Relaxed structures from a DFT study of Ge on Se's site in As2Se3 (C2/m)

They can include metastable forms and reference structures, such as a clean host or a free molecule. Learned potentials proposed many of the starting structures, and made any amorphous part.

A periodic cell (As20GeSe29, charge -2), relaxed in r2SCAN+rVV10:
50
Lattice="-0.8078 0 9.4708 6.8407 -9.333 0.0162 6.8407 9.333 0.0162" pbc="T T T"
Se 4.997 -1.827 0.234
Se 4.987 1.833 0.249
Se 5.071 -5.548 0.369
Se 11.933 -0.006 0.396
Se 5.053 5.543 0.389
As 2.488 -1.781 1.115
As 2.468 1.774 1.124
As 9.577 -3.752 1.378
As 9.612 -0.006 1.35
As 9.591 3.739 1.353
Se 7.106 -7.476 2.704
Se 7.068 -3.656 2.742
Se 7.08 0.001 2.685
Se 7.088 3.662 2.739
Se 7.125 7.454 2.712
Se 10.3 -1.82 3.218
Se 10.309 1.81 3.229
Se 3.446 -3.819 3.318
Se 3.498 0.003 3.287
Se 3.416 3.823 3.289
As 8.047 -5.524 4.1
As 8.056 -1.826 4.082
As 1.24 -0.005 4.059
As 8.062 1.83 4.079
As 8.064 5.518 4.111
As 4.723 -1.802 5.259
As 4.737 1.818 5.279
As 4.796 -5.573 5.414
As 4.844 5.592 5.468
As 11.829 -0.002 5.577
Se 9.455 -3.658 6.329
Se 2.523 -1.874 6.286
Se 2.529 1.882 6.284
Se 9.433 3.659 6.339
Se 9.558 -0.003 6.391
Se 5.795 0.007 6.558
Se 5.742 -3.701 6.747
Se 5.752 3.701 6.784
Se 5.897 -7.431 6.854
Se 5.909 7.441 6.891
As 3.111 0.006 8.069
As 3.433 -3.643 8.215
As 10.229 -1.889 8.229
As 10.254 1.885 8.223
As 3.417 3.649 8.236
Ge 0.711 -0.008 8.996
Se 7.816 -5.61 9.229
Se 7.91 -1.876 9.175
Se 7.923 1.892 9.181
Se 7.831 5.601 9.224

A periodic cell (As20GeSe29), relaxed in r2SCAN+rVV10:
50
Lattice="-0.8078 0 9.4708 6.8407 -9.333 0.0162 6.8407 9.333 0.0162" pbc="T T T"
Se 4.94 -1.879 0.245
Se 4.738 1.792 0.262
Se 5.013 -5.542 0.386
Se 5.054 5.488 0.379
Se 11.874 0.057 0.472
As 2.366 1.974 1.011
As 2.487 -1.919 1.244
As 9.611 -3.616 1.275
As 9.536 0.055 1.359
As 9.532 3.712 1.391
Se 7.026 -0.038 2.657
Se 7.043 3.662 2.742
Se 7.045 -3.752 2.807
Se 7.096 7.454 2.765
Se 7.025 -7.367 2.943
Se 10.252 -1.87 3.151
Se 3.474 -0.014 3.187
Se 3.406 -3.833 3.307
Se 10.235 1.763 3.25
Se 3.519 3.71 3.328
As 8.001 -1.874 4.068
As 1.317 0.011 4.145
As 7.964 1.8 4.081
As 8.004 5.562 4.142
As 8.024 -5.56 4.255
As 4.551 5.209 5.06
As 4.807 -1.856 5.236
As 4.715 -5.514 5.336
As 4.788 1.677 5.255
As 12.133 0.14 5.778
Se 2.573 -1.902 6.205
Se 2.542 1.808 6.222
Se 9.407 -3.707 6.305
Se 9.358 3.644 6.33
Se 9.776 -0.042 6.381
Se 5.902 -0.088 6.562
Se 5.684 3.6 6.602
Se 5.696 -3.695 6.717
Se 5.902 -7.157 6.896
Se 6.336 8.056 7.459
As 3.283 -0.097 7.979
As 3.332 3.717 8.087
As 3.368 -3.707 8.219
As 10.183 1.961 8.197
As 10.42 -1.732 8.298
Se 7.78 -5.515 9.016
Se 8.031 -1.863 9.089
Ge 1.021 -0.127 9.057
Se 7.873 1.896 9.172
Se 7.795 5.526 9.243

A periodic cell (As20GeSe29, charge +2), relaxed in r2SCAN+rVV10:
50
Lattice="-0.8078 0 9.4708 6.8407 -9.333 0.0162 6.8407 9.333 0.0162" pbc="T T T"
Se 5.186 -2 0.178
Se 4.812 1.667 0.313
Se 5.049 -5.527 0.356
Se 12.143 0.192 0.432
Se 5.144 5.397 0.393
As 2.305 1.865 0.934
As 1.999 -1.915 1.195
As 9.696 -3.594 1.355
As 9.339 0.07 1.417
As 9.455 3.639 1.368
Se 7.124 -0.089 2.402
Se 7.093 -3.731 2.666
Se 7.047 7.336 2.769
Se 7.185 3.669 2.912
Se 7.137 -7.251 2.993
Se 10.228 -1.898 3.218
Se 3.501 0.022 3.205
Se 10.284 1.769 3.221
Se 3.478 -3.725 3.291
Se 3.599 3.777 3.35
As 7.906 -1.831 3.946
As 8.071 -5.445 4.201
As 8.111 5.691 4.287
As 8.223 2.083 4.412
As 1.545 0.252 4.456
As 4.591 -1.981 4.957
As 4.704 5.21 5.111
As 4.646 -5.533 5.162
As 4.674 1.679 5.261
As 12.161 0.141 5.658
Se 2.474 -1.889 6.064
Se 2.446 1.867 6.166
Se 9.255 3.607 6.17
Se 9.576 -3.65 6.448
Se 9.839 -0.106 6.388
Se 5.6 -3.753 6.497
Se 5.707 3.528 6.602
Se 5.484 -0.114 6.818
Se 5.868 -7.167 6.856
Se 6.47 8.002 7.187
As 10.438 -1.824 8.18
As 3.522 -0.197 8.242
As 10.387 1.91 8.205
As 3.392 3.802 8.2
As 3.402 -3.728 8.295
Se 7.827 -5.549 9.048
Se 8.132 -1.893 9.047
Se 7.865 1.879 9.243
Se 7.716 5.469 9.195
Ge 0.004 -0.127 9.279

A periodic cell (As20GeSe29, charge +4), relaxed in r2SCAN+rVV10:
50
Lattice="-0.8078 0 9.4708 6.8407 -9.333 0.0162 6.8407 9.333 0.0162" pbc="T T T"
Se 5.176 -1.985 0.215
Se 5.074 5.715 0.243
Se 4.973 -5.669 0.288
Se 11.82 0.046 0.284
Se 5.235 1.898 0.264
Ge 0.666 0.323 0.938
As 9.554 -3.641 1.165
As 9.361 -0.058 1.348
As 3.002 2.096 1.257
As 9.465 3.578 1.275
As 2.842 -2.066 1.4
Se 7.059 -3.771 2.523
Se 7.043 -0.072 2.59
Se 7.149 7.88 2.685
Se 7.121 3.664 2.887
Se 6.987 -7.495 3.026
Se 3.589 -3.726 3.137
Se 10.205 -1.91 3.121
Se 10.249 1.791 3.092
Se 3.503 3.692 3.116
Se 3.653 0.049 3.494
As 8.019 -5.511 3.957
As 7.94 -1.948 3.967
As 8.051 1.728 4.108
As 1.416 -0.019 4.376
As 8.309 5.236 4.366
As 4.864 -5.604 5.321
As 4.681 -1.867 5.294
As 4.717 1.807 5.253
As 11.65 0.003 5.389
As 5.014 5.666 5.406
Se 9.293 3.696 6.014
Se 9.404 -0.024 6.218
Se 9.556 -3.726 6.288
Se 2.526 -1.892 6.279
Se 2.616 1.962 6.322
Se 5.752 -7.432 6.731
Se 5.708 -3.825 6.739
Se 5.868 3.835 6.753
Se 5.848 7.563 6.805
Se 5.51 -0.017 6.916
As 10.175 -1.928 8.03
As 3.429 0.043 8.137
As 3.559 3.829 8.05
As 3.418 -3.731 8.204
As 10.206 1.782 8.217
Se 7.982 -5.721 9.146
Se 7.824 -1.94 9.06
Se 7.799 1.847 9.151
Se 7.862 5.758 9.303

A periodic cell (As20GeSe29, charge -1, atomic moments summing to 0.6 μB), relaxed in r2SCAN+rVV10:
50
Lattice="-0.8078 0 9.4708 6.8407 -9.333 0.0162 6.8407 9.333 0.0162" pbc="T T T"
Se 5.064 -5.575 0.347
Se 4.976 -1.858 0.269
Se 4.968 1.864 0.275
Se 11.925 -0.005 0.359
Se 5.049 5.574 0.357
As 2.564 -1.854 1.119
As 2.554 1.854 1.126
As 9.574 -3.736 1.347
As 9.594 -0.001 1.333
As 9.586 3.729 1.336
Se 7.11 0.003 2.676
Se 7.116 -7.469 2.768
Se 7.084 -3.713 2.757
Se 7.099 3.716 2.756
Se 7.125 7.454 2.774
Se 10.276 -1.837 3.214
Se 10.285 1.83 3.22
Se 3.46 -3.784 3.306
Se 3.525 0.002 3.296
Se 3.437 3.78 3.283
As 8.062 -5.57 4.147
As 8.039 -1.847 4.094
As 1.287 -0.003 4.11
As 8.046 1.848 4.095
As 8.075 5.565 4.155
As 4.742 -1.799 5.27
As 4.744 1.811 5.276
As 4.765 -5.532 5.384
As 4.794 5.549 5.416
As 11.781 0 5.518
Se 9.419 -3.69 6.325
Se 2.546 -1.856 6.301
Se 2.546 1.86 6.3
Se 9.412 3.69 6.334
Se 9.515 -0.002 6.354
Se 5.812 0.007 6.561
Se 5.735 -3.701 6.748
Se 5.857 -7.447 6.815
Se 5.738 3.703 6.77
Se 5.858 7.444 6.833
As 3.165 0.003 8.087
As 3.42 -3.678 8.186
As 10.218 -1.869 8.208
As 10.238 1.868 8.2
As 3.405 3.681 8.194
Ge 0.806 -0.003 9.147
Se 7.824 -5.605 9.207
Se 7.886 -1.886 9.193
Se 7.898 1.895 9.195
Se 7.838 5.597 9.21

A periodic cell (As20GeSe29, charge +1, atomic moments summing to 0.6 μB), relaxed in r2SCAN+rVV10:
50
Lattice="-0.8078 0 9.4708 6.8407 -9.333 0.0162 6.8407 9.333 0.0162" pbc="T T T"
Se 5.055 -1.857 0.147
Se 4.735 1.732 0.19
Se 5.032 -5.527 0.394
Se 5.04 5.424 0.359
Se 11.891 0.056 0.507
As 2.386 1.998 0.947
As 9.59 -3.598 1.277
As 2.348 -1.968 1.316
As 9.547 0.068 1.343
As 9.528 3.699 1.404
Se 7.013 -0.033 2.657
Se 7.124 7.398 2.728
Se 7.033 -3.724 2.769
Se 7.058 3.619 2.763
Se 7.074 -7.338 2.988
Se 10.241 -1.886 3.14
Se 3.518 -0.004 3.231
Se 3.405 -3.858 3.32
Se 10.247 1.728 3.259
Se 3.528 3.752 3.307
As 7.972 -1.867 4.033
As 7.971 1.772 4.101
As 7.998 5.561 4.148
As 8.05 -5.515 4.251
As 1.427 0.172 4.299
As 4.59 5.219 5.042
As 4.77 -1.866 5.232
As 4.707 1.678 5.199
As 4.721 -5.527 5.318
As 12.178 0.146 5.767
Se 2.463 1.809 6.137
Se 2.558 -1.933 6.196
Se 9.451 -3.67 6.315
Se 9.37 3.613 6.334
Se 9.834 -0.062 6.383
Se 5.639 3.586 6.594
Se 5.693 -3.717 6.704
Se 5.699 -0.058 6.655
Se 5.935 -7.153 6.891
Se 6.378 8.049 7.45
As 3.245 -0.195 8.098
As 3.319 3.838 8.055
As 3.402 -3.725 8.233
As 10.216 1.981 8.18
As 10.439 -1.687 8.305
Se 7.745 -5.503 9.001
Se 8.058 -1.845 9.054
Ge 0.942 -0.157 9.112
Se 7.898 1.888 9.155
Se 7.774 5.495 9.265

A periodic cell (As20GeSe29, charge +3, atomic moments summing to 0.7 μB), relaxed in r2SCAN+rVV10:
50
Lattice="-0.8078 0 9.4708 6.8407 -9.333 0.0162 6.8407 9.333 0.0162" pbc="T T T"
Se 4.75 -1.861 0.236
Se 4.75 1.724 0.237
Se 5.022 -5.439 0.314
Se 12.283 0.126 0.428
Se 5.129 5.408 0.355
As 2.363 1.909 1.008
As 9.7 -3.63 1.32
As 2.24 -1.968 1.325
As 9.539 0.054 1.402
As 9.542 3.678 1.391
Se 7.292 -0.05 2.44
Se 7.106 -3.703 2.699
Se 7.126 3.635 2.819
Se 7.007 -7.278 2.88
Se 7.015 7.37 2.907
Se 3.304 -0.006 2.957
Se 3.42 -3.729 3.244
Se 10.318 -1.893 3.236
Se 10.331 1.818 3.276
Se 3.54 3.68 3.289
As 8.037 -1.885 4.01
As 8.035 -5.538 4.175
As 1.272 0.084 4.162
As 8.114 1.887 4.171
As 8.071 5.579 4.264
As 4.634 5.219 5.046
As 4.724 -5.53 5.313
As 4.754 -1.944 5.254
As 4.641 1.729 5.296
As 12.154 0.155 5.693
Se 2.507 -1.886 6.054
Se 2.423 1.892 6.149
Se 9.34 3.561 6.279
Se 9.552 -3.625 6.38
Se 9.847 -0.067 6.433
Se 5.697 3.539 6.563
Se 5.637 -3.707 6.728
Se 5.936 -7.15 6.849
Se 5.405 -0.094 6.965
Se 6.503 7.986 7.19
As 3.24 -0.073 8.086
As 3.314 3.78 8.111
As 3.215 -3.726 8.233
As 10.558 -1.795 8.239
As 10.31 1.947 8.16
Se 7.818 -5.455 9.09
Se 8.213 -1.83 9.101
Se 7.956 1.836 9.208
Ge 0.136 -0.204 9.312
Se 7.681 5.413 9.27

A periodic cell (As20GeSe29, charge -2), relaxed in r2SCAN+rVV10:
50
Lattice="-0.8078 0 9.4708 6.8407 -9.333 0.0162 6.8407 9.333 0.0162" pbc="T T T"
Se 4.976 -5.606 0.278
Se 11.828 -0.001 0.329
Se 4.979 5.606 0.284
Se 5.051 -1.873 0.375
Se 5.056 1.863 0.38
As 9.463 -3.753 1.198
As 9.458 3.764 1.184
As 9.523 0.004 1.339
As 2.907 -1.761 1.602
As 2.907 1.761 1.596
Se 7.049 -3.773 2.709
Se 7.045 3.767 2.713
Se 7.107 -7.495 2.804
Se 7.037 -0.001 2.752
Se 7.099 7.485 2.814
Se 3.454 -3.781 3.196
Se 10.266 -1.861 3.182
Se 10.267 1.859 3.173
Se 3.452 3.773 3.203
Ge 3.486 0 3.361
As 8.025 -5.604 4.095
As 8.06 -1.892 4.072
As 8.062 1.887 4.068
As 8.03 5.595 4.097
As 1.129 -0.005 4.278
As 4.644 -1.685 5.172
As 4.66 1.755 5.218
As 4.945 -5.567 5.466
As 11.793 -0.003 5.458
As 4.916 5.571 5.452
Se 9.472 -3.728 6.267
Se 2.521 -1.835 6.272
Se 9.492 -0.005 6.252
Se 2.516 1.842 6.287
Se 9.488 3.718 6.258
Se 5.771 0.012 6.543
Se 5.836 -3.752 6.698
Se 5.829 3.74 6.686
Se 5.832 -7.516 6.864
Se 5.828 7.495 6.854
As 3.313 -3.736 8.145
As 10.155 -1.868 8.159
As 10.158 1.863 8.152
As 3.3 3.729 8.165
As 3.3 -0.001 8.29
Se 7.878 -5.563 9.133
Se 7.822 -1.84 9.114
Se 7.823 1.825 9.111
Se 7.875 5.553 9.112
Se 1.082 -0.002 9.29

A periodic cell (As20GeSe29), relaxed in r2SCAN+rVV10:
50
Lattice="-0.8078 0 9.4708 6.8407 -9.333 0.0162 6.8407 9.333 0.0162" pbc="T T T"
Se 4.878 -5.556 0.298
Se 11.8 0.112 0.28
Se 5.096 1.79 0.259
Se 5.106 5.695 0.293
Se 5.046 -1.869 0.526
As 2.677 1.933 1.146
As 9.631 -3.741 1.288
As 9.484 0.029 1.35
As 9.333 3.758 1.335
As 2.819 -1.807 1.558
Se 7.019 -7.399 2.598
Se 7.139 -3.749 2.675
Se 7.081 0.019 2.8
Se 7.026 3.771 2.787
Se 6.987 7.53 2.779
Se 3.386 -3.786 3.097
Se 10.318 -1.838 3.22
Se 10.241 1.918 3.159
Se 3.466 3.643 3.272
Ge 3.17 -0.289 3.763
As 8.036 -5.595 4.023
As 8.093 -1.875 4.08
As 8.007 5.665 4.133
As 0.733 0.149 4.156
As 8.074 1.911 4.17
As 4.651 1.44 5.03
As 5.205 -2.056 5.381
As 11.655 0.049 5.449
As 4.939 5.613 5.43
As 4.861 -5.603 5.503
Se 2.799 -1.762 5.769
Se 9.42 3.838 6.222
Se 9.515 -3.764 6.312
Se 9.366 -0.005 6.268
Se 2.69 1.838 6.365
Se 5.905 -0.079 6.579
Se 5.851 3.891 6.809
Se 5.801 7.578 6.782
Se 5.733 -7.46 6.869
Se 5.915 -3.835 6.904
As 3.613 3.737 7.991
As 10.021 1.833 8.137
As 10.216 -1.876 8.188
As 3.406 0.03 8.204
As 3.262 -3.707 8.392
Se 1.095 0.031 9.121
Se 7.895 -5.623 9.19
Se 7.879 -1.956 9.234
Se 7.719 1.781 9.178
Se 7.807 5.659 9.227

A periodic cell (As20GeSe29, charge -1, atomic moments summing to 0.6 μB), relaxed in r2SCAN+rVV10:
50
Lattice="-0.8078 0 9.4708 6.8407 -9.333 0.0162 6.8407 9.333 0.0162" pbc="T T T"
Se 5.014 -5.618 0.29
Se 5.118 -1.875 0.307
Se 5.119 1.872 0.31
Se 5.015 5.619 0.293
Se 11.832 0.002 0.359
As 9.516 -3.747 1.245
As 9.515 3.749 1.243
As 9.521 0.001 1.346
As 2.898 -1.82 1.413
As 2.896 1.824 1.412
Se 7.14 -7.496 2.735
Se 7.07 -3.777 2.706
Se 7.071 3.775 2.707
Se 7.14 7.494 2.736
Se 7.034 -0.001 2.758
Se 3.47 -3.769 3.229
Se 10.251 -1.846 3.188
Se 10.253 1.841 3.187
Se 3.469 3.766 3.229
Ge 3.462 0 3.346
As 8.038 -5.616 4.069
As 8.043 -1.893 4.083
As 8.046 1.893 4.084
As 8.039 5.614 4.07
As 1.092 -0.001 4.23
As 4.627 -1.688 5.157
As 4.632 1.688 5.157
As 4.907 -5.604 5.454
As 11.772 -0.002 5.472
As 4.909 5.6 5.456
Se 9.469 -3.734 6.314
Se 2.53 -1.839 6.307
Se 9.47 -0.003 6.283
Se 2.535 1.84 6.307
Se 9.466 3.73 6.31
Se 5.78 -0.002 6.542
Se 5.818 -3.823 6.739
Se 5.82 3.821 6.741
Se 5.817 -7.511 6.857
Se 5.818 7.509 6.857
As 3.403 -3.745 8.134
As 3.408 3.741 8.134
As 10.168 -1.856 8.172
As 3.397 -0.001 8.178
As 10.165 1.851 8.171
Se 7.913 -5.618 9.191
Se 7.833 -1.876 9.157
Se 7.832 1.869 9.157
Se 7.912 5.612 9.191
Se 1.143 0 9.267

A periodic cell (As20GeSe29, charge -2), relaxed in r2SCAN+rVV10:
50
Lattice="-0.8078 0 9.4708 6.8407 -9.333 0.0162 6.8407 9.333 0.0162" pbc="T T T"
Se 4.978 -5.556 0.299
Se 5.07 -1.854 0.333
Se 5.067 1.856 0.328
Se 4.976 5.559 0.302
Se 11.794 0.002 0.411
As 2.612 -1.738 1.222
As 2.609 1.74 1.219
As 9.429 0.002 1.319
As 9.433 -3.807 1.454
As 9.428 3.808 1.46
Se 6.979 0 2.647
Se 7.083 -3.739 2.699
Se 7.084 3.739 2.693
Se 7.118 -7.435 2.867
Se 7.122 7.437 2.872
Se 3.535 -3.752 3.131
Se 3.438 0.003 3.099
Se 3.533 3.752 3.126
Se 10.184 -1.852 3.205
Se 10.184 1.85 3.208
As 7.89 -1.888 4.003
As 7.888 1.89 4
As 1.246 0.003 4.115
As 8.326 -5.791 4.327
As 8.332 5.799 4.336
As 4.882 -5.622 5.413
As 4.884 5.62 5.416
As 4.964 -1.855 5.489
As 11.675 0 5.451
As 4.965 1.857 5.49
Se 2.587 -1.895 6.074
Se 2.59 1.9 6.076
Se 9.465 -3.71 6.308
Se 9.429 0 6.304
Se 9.465 3.712 6.309
Se 5.84 -7.473 6.773
Se 5.813 -3.764 6.792
Se 5.816 3.765 6.796
Se 5.84 7.471 6.774
Ge 6.06 -0.001 6.937
As 3.263 -3.804 8.157
As 3.262 3.798 8.153
As 10.124 -1.86 8.263
As 3.971 -0.001 8.258
As 10.127 1.858 8.264
Se 7.806 -5.591 9.15
Se 7.808 -1.874 9.164
Se 0.91 -0.002 9.204
Se 7.81 1.874 9.166
Se 7.806 5.588 9.155

A periodic cell (As20GeSe29), relaxed in r2SCAN+rVV10:
50
Lattice="-0.8078 0 9.4708 6.8407 -9.333 0.0162 6.8407 9.333 0.0162" pbc="T T T"
Se 11.713 0.001 0.234
Se 4.949 -5.67 0.305
Se 4.948 5.674 0.301
Se 5.047 -1.949 0.427
Se 5.048 1.955 0.423
As 9.463 -3.845 1.334
As 2.757 -1.833 1.312
As 2.758 1.83 1.302
As 9.461 3.844 1.344
As 9.403 0.006 1.386
Se 7.01 -7.535 2.734
Se 7.03 -3.822 2.726
Se 7.026 3.823 2.728
Se 7.011 7.539 2.737
Se 7.037 0.001 2.781
Se 3.401 -3.678 3.134
Se 3.393 3.689 3.122
Se 10.237 -1.892 3.212
Se 3.458 0.004 3.159
Se 10.232 1.889 3.214
As 7.986 -5.671 4.056
As 7.995 -1.935 4.094
As 1.204 0.003 4.056
As 7.988 1.933 4.097
As 7.991 5.671 4.052
As 11.465 -0.001 5.236
As 4.805 -5.618 5.407
As 4.806 5.619 5.41
As 5.353 -1.909 5.745
As 5.352 1.897 5.755
Se 9.396 -3.811 6.231
Se 9.395 3.815 6.233
Se 3.009 -1.786 6.265
Se 9.08 0.002 6.275
Se 3.009 1.789 6.266
Se 5.618 -7.574 6.671
Se 5.617 7.576 6.672
Se 5.92 -3.935 6.933
Se 5.916 3.928 6.936
Ge 6.575 -0.021 7.185
As 3.503 -0.002 8.094
As 3.396 -3.738 8.215
As 9.997 -1.858 8.172
As 10.004 1.862 8.175
As 3.396 3.739 8.211
Se 1.24 -0.002 8.926
Se 7.87 -5.634 9.152
Se 7.673 -1.847 9.206
Se 7.685 1.86 9.216
Se 7.874 5.632 9.155

A periodic cell (As20GeSe29, charge +2), relaxed in r2SCAN+rVV10:
50
Lattice="-0.8078 0 9.4708 6.8407 -9.333 0.0162 6.8407 9.333 0.0162" pbc="T T T"
Se 5.199 2.059 0.217
Se 5.026 -5.68 0.28
Se 5.027 -1.896 0.312
Se 11.898 -0.098 0.26
Se 4.946 5.613 0.372
As 9.456 3.746 1.173
As 9.445 -3.767 1.333
As 2.761 -1.79 1.328
As 9.424 -0.077 1.44
As 2.477 1.951 1.358
Se 7.142 -7.569 2.551
Se 7.123 0.08 2.647
Se 7.122 3.838 2.726
Se 7.089 7.433 2.756
Se 7.087 -3.731 2.902
Se 3.455 -0.033 3.137
Se 3.453 3.69 3.097
Se 10.29 -1.864 3.163
Se 10.292 1.865 3.162
Se 3.563 -3.734 3.339
As 1.217 0.024 4.011
As 8.081 1.89 4.067
As 8.008 5.618 4.12
As 8.098 -1.887 4.189
As 8.237 -5.436 4.319
As 4.585 -2.216 5.092
As 4.765 5.682 5.203
As 11.603 -0.005 5.346
As 4.809 -5.759 5.368
As 5.241 1.958 5.797
Se 9.253 -3.715 5.973
Se 2.858 1.827 6.215
Se 2.512 -1.947 6.307
Se 9.386 0.016 6.27
Se 9.445 3.688 6.304
Se 5.765 -3.809 6.571
Se 5.68 7.439 6.637
Se 5.787 -7.58 6.802
Se 5.765 4.07 6.817
As 3.245 -0.235 8.001
Ge 5.756 0.726 8.013
As 10.281 1.771 8.103
As 3.378 -3.867 8.199
As 3.378 3.716 8.221
As 10.14 -1.836 8.311
Se 1.058 -0.12 9.043
Se 7.848 1.835 9.126
Se 7.879 5.555 9.118
Se 7.784 -5.629 9.195
Se 7.767 -1.856 9.215

A periodic cell (As20GeSe29, charge +4), relaxed in r2SCAN+rVV10:
50
Lattice="-0.8078 0 9.4708 6.8407 -9.333 0.0162 6.8407 9.333 0.0162" pbc="T T T"
Se 5.039 -5.646 0.296
Se 5.041 5.648 0.301
Se 11.881 0.001 0.377
Se 5.152 -1.965 0.595
Se 5.154 1.957 0.598
As 9.512 -3.587 1.2
As 9.508 3.585 1.197
As 2.689 -1.963 1.41
As 9.529 0.001 1.372
As 2.692 1.962 1.408
Se 7.136 -7.417 2.72
Se 7.091 -0.002 2.724
Se 7.134 7.412 2.724
Se 7.101 -3.756 2.754
Se 7.105 3.753 2.757
Se 10.274 -1.837 3.186
Se 3.409 0 3.192
Se 10.276 1.833 3.186
Se 3.504 -3.879 3.264
Se 3.502 3.875 3.264
As 8 -5.566 4.148
As 8.055 -1.835 4.094
As 1.187 -0.003 4.101
As 8.058 1.83 4.094
As 8.007 5.561 4.152
As 4.686 -2.362 4.892
As 4.69 2.363 4.892
As 4.854 -5.814 5.422
As 4.857 5.813 5.419
As 11.793 -0.001 5.494
Se 2.659 -1.871 6.165
Se 2.664 1.872 6.169
Se 9.518 -0.003 6.312
Se 9.455 -3.722 6.375
Se 9.45 3.716 6.37
Se 5.816 -3.848 6.496
Ge 4.29 -0.001 6.514
Se 5.823 3.849 6.491
Se 5.847 -7.521 6.913
Se 5.847 7.518 6.912
As 3.367 -3.901 8.144
As 3.373 3.896 8.148
As 10.23 -1.777 8.199
As 10.23 1.773 8.199
As 3.652 -0.003 8.939
Se 7.916 -5.574 9.135
Se 7.911 5.569 9.139
Se 7.834 -1.837 9.158
Se 1.249 -0.003 9.246
Se 7.831 1.832 9.156

A periodic cell (As20GeSe29, charge -1, atomic moments summing to 0.6 μB), relaxed in r2SCAN+rVV10:
50
Lattice="-0.8078 0 9.4708 6.8407 -9.333 0.0162 6.8407 9.333 0.0162" pbc="T T T"
Se 5.009 -5.553 0.294
Se 5.006 5.556 0.297
Se 5.044 -1.861 0.375
Se 11.848 0.001 0.399
Se 5.043 1.864 0.374
As 2.596 -1.792 1.297
As 9.466 0.002 1.335
As 2.596 1.794 1.296
As 9.407 -3.774 1.413
As 9.406 3.775 1.414
Se 7.009 0 2.603
Se 7.083 -3.712 2.658
Se 7.083 3.712 2.655
Se 7.122 -7.446 2.851
Se 7.123 7.448 2.853
Se 3.505 -3.764 3.129
Se 3.442 0.002 3.108
Se 3.502 3.764 3.127
Se 10.197 -1.858 3.229
Se 10.196 1.857 3.229
As 7.893 -1.877 3.984
As 7.892 1.878 3.983
As 1.257 0.001 4.136
As 8.292 -5.787 4.323
As 8.297 5.792 4.328
As 4.904 -5.614 5.414
As 4.95 -1.884 5.435
As 11.721 -0.001 5.439
As 4.948 1.885 5.437
As 4.905 5.613 5.415
Se 2.587 -1.888 6.053
Se 2.587 1.894 6.054
Se 9.484 -3.706 6.31
Se 9.511 0 6.316
Se 9.485 3.707 6.309
Se 5.866 -7.457 6.774
Se 5.827 -3.753 6.781
Se 5.827 3.753 6.783
Se 5.867 7.455 6.775
Ge 5.785 -0.001 6.983
As 3.272 -3.851 8.157
As 3.27 3.847 8.156
As 10.181 -1.847 8.255
As 10.184 1.844 8.256
As 3.768 0.001 8.405
Se 7.842 -1.845 9.144
Se 7.843 1.843 9.144
Se 7.804 -5.567 9.158
Se 0.963 -0.001 9.211
Se 7.805 5.565 9.159

A periodic cell (As20GeSe29, charge +1, atomic moments summing to 0.6 μB), relaxed in r2SCAN+rVV10:
50
Lattice="-0.8078 0 9.4708 6.8407 -9.333 0.0162 6.8407 9.333 0.0162" pbc="T T T"
Se 5.007 -5.653 0.249
Se 5.049 1.894 0.208
Se 11.797 -0.071 0.275
Se 4.949 5.575 0.313
Se 5.041 -1.833 0.357
As 9.494 3.771 1.224
As 9.498 -3.835 1.326
As 2.702 -1.721 1.327
As 2.521 1.849 1.253
As 9.415 -0.116 1.365
Se 7.121 -7.484 2.701
Se 7.085 0.038 2.744
Se 7.069 -3.771 2.839
Se 7.162 3.875 2.754
Se 7.096 7.458 2.839
Se 10.267 -1.883 3.138
Se 3.44 0.028 3.146
Se 3.466 3.724 3.09
Se 10.301 1.836 3.179
Se 3.602 -3.741 3.301
As 8.071 -1.918 4.144
As 1.229 0.04 4.099
As 8.09 1.884 4.072
As 8.173 -5.581 4.174
As 8.09 5.638 4.195
As 4.592 -2.232 5.095
As 4.8 5.684 5.323
As 4.765 -5.758 5.362
As 11.576 -0.007 5.372
As 5.252 2.012 5.686
Se 9.351 -3.716 6.127
Se 2.879 1.864 6.165
Se 2.573 -1.886 6.266
Se 9.331 0.002 6.298
Se 9.395 3.717 6.316
Se 5.765 -3.844 6.577
Se 5.698 7.494 6.731
Se 5.714 -7.569 6.81
Se 5.826 4.036 6.869
Ge 6.027 0.585 7.639
As 3.348 -3.806 8.127
As 10.163 1.767 8.141
As 3.299 3.683 8.098
As 10.092 -1.883 8.211
As 3.557 -0.058 8.213
Se 7.791 -5.652 9.112
Se 7.737 1.859 9.144
Se 7.752 -1.885 9.173
Se 0.976 -0.05 9.183
Se 7.887 5.596 9.157

A periodic cell (As20GeSe29, charge +3, atomic moments summing to 0.6 μB), relaxed in r2SCAN+rVV10:
50
Lattice="-0.8078 0 9.4708 6.8407 -9.333 0.0162 6.8407 9.333 0.0162" pbc="T T T"
Se 5.008 -5.629 0.238
Se 11.846 -0.007 0.373
Se 5 5.655 0.358
Se 5.162 -1.966 0.561
Se 5.186 2.002 0.648
As 9.467 3.602 1.203
As 9.477 -3.658 1.29
As 2.723 -1.909 1.375
As 9.497 -0.041 1.351
As 2.731 2.016 1.425
Se 7.132 -7.447 2.683
Se 7.028 -3.745 2.721
Se 7.039 -0.005 2.712
Se 7.097 3.782 2.706
Se 7.134 7.444 2.74
Se 3.425 3.825 3.136
Se 3.516 -3.866 3.245
Se 10.218 -1.876 3.211
Se 3.458 0.033 3.196
Se 10.24 1.821 3.177
As 8.005 1.86 4.045
As 7.993 -5.587 4.068
As 7.985 -1.849 4.077
As 1.23 -0.001 4.086
As 8.054 5.604 4.156
As 4.616 -2.316 4.926
As 4.991 2.324 5.249
As 4.84 -5.794 5.399
As 11.753 -0.011 5.465
As 4.977 5.723 5.501
Se 2.531 -1.908 6.093
Se 2.772 1.892 6.193
Se 9.535 -3.765 6.35
Se 9.487 -0.022 6.291
Se 9.421 3.695 6.341
Se 5.771 -3.834 6.51
Ge 4.349 0.003 6.45
Se 5.943 3.889 6.808
Se 5.825 -7.527 6.869
Se 5.867 7.551 6.885
As 3.305 -3.906 8.087
As 10.173 -1.798 8.202
As 10.207 1.763 8.19
As 3.376 3.904 8.201
As 3.728 0.039 8.909
Se 7.905 -5.564 9.134
Se 7.817 -1.84 9.127
Se 1.342 -0.041 9.131
Se 7.816 1.83 9.155
Se 7.88 5.579 9.166
